Relaxed structures: Pb3S2Se

One point defect at a time was put into Pb3S2Se: S vacancy (site 2 of 2); Se vacancy; O interstitial. The perfect cell has 36 atoms. Its lattice was held, and the atoms relaxed.

Pb3S2Se (P-3m1), relaxed in PBEsol (VASP):
{"group": "P-3m1", "cell": {"a": 4.218, "c": 20.685}, "sites": [["Pb", "1a", 0, 0, 0], ["Pb", "1b", 0, 0, 0.5], ["Pb", "2d", "1/3", "2/3", 0.3249], ["Pb", "2d", "1/3", "2/3", 0.8374], ["S", "2c", 0, 0, 0.244], ["S", "2d", "1/3", "2/3", 0.0814], ["Se", "2d", "1/3", "2/3", 0.5874]]}

A neutral S vacancy (site 2 of 2) in Pb3S2Se (P-3m1), 36-atom cell, relaxed in PBEsol (VASP):
{"group": "P31m", "cell": {"a": 7.306, "c": 20.685}, "sites": [["Pb", "1a", 0, 0, 0.3224], ["Pb", "1a", 0, 0, 0.8398], ["Pb", "2b", "1/3", "2/3", 0.3233], ["Pb", "2b", "1/3", "2/3", 0.8392], ["Pb", "3c", 0, 0.327, 0.0031], ["Pb", "3c", 0, 0.3339, 0.4994], ["Pb", "3c", 0, 0.6666, 0.6758], ["Pb", "3c", 0, 0.6716, 0.1596], ["S", "2b", "1/3", "2/3", 0.0812], ["S", "3c", 0, 0.3342, 0.7577], ["S", "3c", 0, 0.3374, 0.2402], ["S", "3c", 0, 0.6633, 0.9223], ["Se", "1a", 0, 0, 0.5872], ["Se", "2b", "1/3", "2/3", 0.5875], ["Se", "3c", 0, 0.6668, 0.4108]]}

A neutral Se vacancy in Pb3S2Se (P-3m1), 36-atom cell, relaxed in PBEsol (VASP):
{"group": "P31m", "cell": {"a": 7.306, "c": 20.685}, "sites": [["Pb", "1a", 0, 0, 0.3286], ["Pb", "1a", 0, 0, 0.8352], ["Pb", "2b", "1/3", "2/3", 0.3256], ["Pb", "2b", "1/3", "2/3", 0.8355], ["Pb", "3c", 0, 0.3216, 0.5033], ["Pb", "3c", 0, 0.3337, 0.9993], ["Pb", "3c", 0, 0.6664, 0.163], ["Pb", "3c", 0, 0.6776, 0.6715], ["S", "1a", 0, 0, 0.0813], ["S", "2b", "1/3", "2/3", 0.0816], ["S", "3c", 0, 0.3333, 0.2457], ["S", "3c", 0, 0.3408, 0.7527], ["S", "3c", 0, 0.6678, 0.9172], ["Se", "2b", "1/3", "2/3", 0.5875], ["Se", "3c", 0, 0.6599, 0.4163]]}

A neutral O interstitial in Pb3S2Se (P-3m1), 36-atom cell, relaxed in PBEsol (VASP):
37
Lattice="0 7.3056 0 -6.3268 -3.6528 0 0 0 20.685" pbc="T T T"
Pb -4.224 -0.01 0.046
Pb -0.016 -0.009 0.034
Pb -2.12 3.652 0.046
S -4.243 -2.45 1.722
S -2.164 1.204 1.733
S -0.04 4.829 1.733
Pb -2.129 -1.229 3.373
Pb -4.241 2.423 3.372
Pb -0.022 2.421 3.372
S -4.256 -0.016 5.062
S -0.04 -0.023 5.066
S -2.142 3.628 5.062
Pb -4.245 -2.451 6.698
Pb -2.131 1.205 6.698
Pb -0.022 4.858 6.698
Se -2.16 -1.247 8.523
Se -4.238 2.42 8.517
Se -0.023 2.426 8.517
Pb -4.231 -0.003 10.296
Pb -0.026 -0.015 10.27
Pb -2.118 3.642 10.296
Se -4.285 -2.474 12.035
Se -2.094 1.199 12.144
Se -0.009 4.893 12.144
Pb -2.203 -1.272 13.826
Pb -6.267 -1.145 13.926
Pb -4.125 2.451 13.926
O -5.378 -3.105 15.264
S -4.212 0.043 15.676
S -2.069 3.637 15.676
S -0.412 -0.238 15.786
Pb -4.122 -2.38 17.328
Pb -6.277 1.11 17.426
Pb -2.177 1.315 17.426
S -2.13 -1.23 19.045
S -0.023 2.363 19.09
S -4.292 2.452 19.09
